Relaxed structures: Fe3Co3Ni4

The amount of Zn in Fe3Co3Ni4 was varied, by putting it in place of one Co atom (next to 6 Co, 3 Fe and 3 Ni) in cells of 30 and 20 atoms. In each cell the atoms and the lattice relaxed.

Fe3Co3Ni4 (P3m1), spin-polarized, relaxed in r2SCAN:
{"group": "P3m1", "cell": {"a": 2.48, "c": 20.535}, "sites": [["Co", "1b", "1/3", "2/3", 0.2505], ["Co", "1c", "2/3", "1/3", 0.3457], ["Co", "1c", "2/3", "1/3", 0.9477], ["Fe", "1b", "1/3", "2/3", 0.0512], ["Fe", "1b", "1/3", "2/3", 0.4499], ["Fe", "1b", "1/3", "2/3", 0.6516], ["Ni", "1b", "1/3", "2/3", 0.8503], ["Ni", "1c", "2/3", "1/3", 0.1514], ["Ni", "1c", "2/3", "1/3", 0.5507], ["Ni", "1c", "2/3", "1/3", 0.751]]}

Fe3Co3Ni4 (P3m1), spin-polarized, relaxed in HSE06:
{"group": "P3m1", "cell": {"a": 2.497, "c": 21.075}, "sites": [["Co", "1b", "1/3", "2/3", 0.2505], ["Co", "1c", "2/3", "1/3", 0.3467], ["Co", "1c", "2/3", "1/3", 0.9473], ["Fe", "1b", "1/3", "2/3", 0.0523], ["Fe", "1b", "1/3", "2/3", 0.4507], ["Fe", "1b", "1/3", "2/3", 0.6515], ["Ni", "1b", "1/3", "2/3", 0.8483], ["Ni", "1c", "2/3", "1/3", 0.1509], ["Ni", "1c", "2/3", "1/3", 0.5512], ["Ni", "1c", "2/3", "1/3", 0.7506]]}

Zn substituting for Co (next to 6 Co, 3 Fe and 3 Ni) in Fe3Co3Ni4 (P3m1), 11.1% Zn, spin-polarized, relaxed in r2SCAN:
{"group": "P31m", "cell": {"a": 4.314, "c": 20.529}, "sites": [["Co", "1a", 0, 0, 0.6541], ["Co", "2b", "1/3", "2/3", 0.0504], ["Co", "2b", "1/3", "2/3", 0.6541], ["Co", "3c", 0, 0.333, 0.7491], ["Fe", "3c", 0, 0.3334, 0.3489], ["Fe", "3c", 0, 0.3334, 0.5501], ["Fe", "3c", 0, 0.3357, 0.948], ["Ni", "1a", 0, 0, 0.2495], ["Ni", "1a", 0, 0, 0.4496], ["Ni", "1a", 0, 0, 0.848], ["Ni", "2b", "1/3", "2/3", 0.2498], ["Ni", "2b", "1/3", "2/3", 0.4496], ["Ni", "2b", "1/3", "2/3", 0.8481], ["Ni", "3c", 0, 0.3387, 0.1509], ["Zn", "1a", 0, 0, 0.0536]]}

Zn substituting for Co (next to 6 Co, 3 Fe and 3 Ni) in Fe3Co3Ni4 (P3m1), 11.1% Zn, spin-polarized, relaxed in PBEsol:
{"group": "P31m", "cell": {"a": 4.269, "c": 20.237}, "sites": [["Co", "1a", 0, 0, 0.6527], ["Co", "2b", "1/3", "2/3", 0.0497], ["Co", "2b", "1/3", "2/3", 0.6529], ["Co", "3c", 0, 0.3334, 0.7492], ["Fe", "3c", 0, 0.333, 0.3494], ["Fe", "3c", 0, 0.3334, 0.5504], ["Fe", "3c", 0, 0.3353, 0.9482], ["Ni", "1a", 0, 0, 0.2502], ["Ni", "1a", 0, 0, 0.4502], ["Ni", "1a", 0, 0, 0.8478], ["Ni", "2b", "1/3", "2/3", 0.2509], ["Ni", "2b", "1/3", "2/3", 0.4501], ["Ni", "2b", "1/3", "2/3", 0.8484], ["Ni", "3c", 0, 0.3368, 0.1506], ["Zn", "1a", 0, 0, 0.0518]]}

Zn substituting for Co (next to 6 Co, 3 Fe and 3 Ni) in Fe3Co3Ni4 (P3m1), 16.7% Zn, spin-polarized, relaxed in r2SCAN:
20
Lattice="2.4927 0 0 -1.2464 2.1587 0 0 0 41.1482" pbc="T T T"
Fe 0 1.439 1.048
Ni 1.246 0.72 3.098
Co 0 1.439 5.128
Co 1.246 0.72 7.079
Fe 0 1.439 9.213
Ni 1.246 0.72 11.28
Fe 0 1.439 13.347
Ni 1.246 0.72 15.382
Ni 0 1.439 17.401
Zn 1.246 0.72 19.476
Fe 0 1.439 21.715
Ni 1.246 0.72 23.755
Co 0 1.439 25.792
Co 1.246 0.72 27.74
Fe 0 1.439 29.876
Ni 1.246 0.72 31.942
Fe 0 1.439 34.01
Ni 1.246 0.72 36.047
Ni 0 1.439 38.079
Co 1.246 0.72 40.072

Zn substituting for Co (next to 6 Co, 3 Fe and 3 Ni) in Fe3Co3Ni4 (P3m1), 16.7% Zn, spin-polarized, relaxed in PBEsol:
20
Lattice="2.4701 0 0 -1.2351 2.1392 0 0 0 40.4918" pbc="T T T"
Fe 0 1.426 1.014
Ni 1.235 0.713 3.041
Co 0 1.426 5.04
Co 1.235 0.713 6.989
Fe 0 1.426 9.06
Ni 1.235 0.713 11.089
Fe 0 1.426 13.126
Ni 1.235 0.713 15.119
Ni 0 1.426 17.139
Zn 1.235 0.713 19.202
Fe 0 1.426 21.365
Ni 1.235 0.713 23.372
Co 0 1.426 25.375
Co 1.235 0.713 27.323
Fe 0 1.426 29.394
Ni 1.235 0.713 31.421
Fe 0 1.426 33.458
Ni 1.235 0.713 35.456
Ni 0 1.426 37.48
Co 1.235 0.713 39.455

Zn substituting for Co (next to 6 Co, 3 Fe and 3 Ni) in Fe3Co3Ni4 (P3m1), 16.7% Zn, spin-polarized, relaxed in HSE06:
20
Lattice="2.5091 0 0 -1.2545 2.1729 0 0 0 42.2238" pbc="T T T"
Fe 0 1.449 1.101
Ni 1.255 0.724 3.177
Co 0 1.449 5.274
Co 1.255 0.724 7.299
Fe 0 1.449 9.492
Ni 1.255 0.724 11.607
Fe 0 1.449 13.719
Ni 1.255 0.724 15.806
Ni 0 1.449 17.855
Zn 1.255 0.724 19.961
Fe 0 1.449 22.271
Ni 1.255 0.724 24.35
Co 0 1.449 26.447
Co 1.255 0.724 28.466
Fe 0 1.449 30.656
Ni 1.255 0.724 32.771
Fe 0 1.449 34.884
Ni 1.255 0.724 36.969
Ni 0 1.449 39.025
Co 1.255 0.724 41.11
